AlB7N4P4 (Pmm2)

The starting structure is that of BN (P6_3/mmc), with 1/8 of the B replaced by Al and 1/2 of the N replaced by P in one ordered arrangement.

How was it computed?
We optimised the atoms and lattice with plane-wave PBE+D3(BJ) in VASP, keeping the symmetry. We then ran LAK (VASP) on the result. For comparison we relaxed it with the machine-learned potential PET-MAD-S 1.6+D3(BJ).

Computing times, on virtual CPUs of a shared server
Method | k-points | One run
PBE+D3(BJ) (VASP) | 5×4×5 | 4 min on 1 CPU
LAK (VASP) | 5×4×5 | 5 min on 2 CPUs
PET-MAD-S 1.6+D3(BJ) | n/a | 1 s on 1 CPU
One run is the wall time to compute the 16-atom cell from scratch, at fixed geometry with those k-points, plus any analysis of its bands, orbitals and charges, which differs between methods.

A machine-learned potential finds that this structure, once disturbed, distorts and gains at least 83 meV per atom. The formation energy's elemental references include orthorhombic P.

Where are the atoms?
data_AlB7N4P4
_symmetry_space_group_name_H-M 'Pmm2'
_symmetry_Int_Tables_number 25
_cell_length_a 5.875
_cell_length_b 6.525
_cell_length_c 5.11
_cell_angle_alpha 90
_cell_angle_beta 90
_cell_angle_gamma 90
loop_
_atom_site_label
_atom_site_fract_x
_atom_site_fract_y
_atom_site_fract_z
B1 0.2123 0 0.992
B2 0.2262 0.5 0.9618
B3 0.5 0 0.4993
B4 0.5 0.5 0.5536
B5 0 0 0.5686
N1 0.2682 0.5 0.6761
N2 0 0.5 0.093
N3 0 0 0.85
Al1 0 0.5 0.4661
P1 0.5 0.5 0.1726
P2 0.5 0 0.8464
P3 0.2341 0 0.3453

What is known of its stability?
At 0 K, PET-MAD-S 1.6+D3(BJ) finds it unstable, with imaginary vibration at the zone centre (down to 94i cm⁻¹).

What does the calculation predict?
Property | PBE+D3(BJ) | PET-MAD-S 1.6+D3(BJ) | LAK
Band gap (eV) | 0.00 | n/a | 0.27
Formation energy (eV/atom) | −0.399 | −0.486 | n/a
Volume per atom (Å³) | 12.24 | 12.41 | n/a

It has no band gap in PBE+D3(BJ).